Relaxed structures: FeGe

In FeGe, the spins of the Fe atoms were started parallel, alternating in sign from one plane of Fe to the next, or absent. The atoms, the lattice and the sizes of the moments relaxed in each state.

FeGe (P6/mmm), spins ferromagnetic, relaxed in PBE (GPAW):
{"group": "P6/mmm", "cell": {"a": 4.969, "c": 4.058}, "sites": [["Fe", "3f", 0, 0.5, 0], ["Ge", "1a", 0, 0, 0], ["Ge", "2d", "1/3", "2/3", 0.5]]}

FeGe (P6/mmm), spins alternating (0001) planes, relaxed in PBE (GPAW):
{"group": "P6/mmm", "cell": {"a": 4.972, "c": 4.06}, "sites": [["Fe", "3f", 0, 0.5, 0], ["Ge", "1a", 0, 0, 0], ["Ge", "2d", "1/3", "2/3", 0.5]]}

FeGe (P6/mmm), no spin, relaxed in PBE (GPAW):
{"group": "P6/mmm", "cell": {"a": 5.004, "c": 3.927}, "sites": [["Fe", "3f", 0, 0.5, 0], ["Ge", "1a", 0, 0, 0], ["Ge", "2d", "1/3", "2/3", 0.5]]}
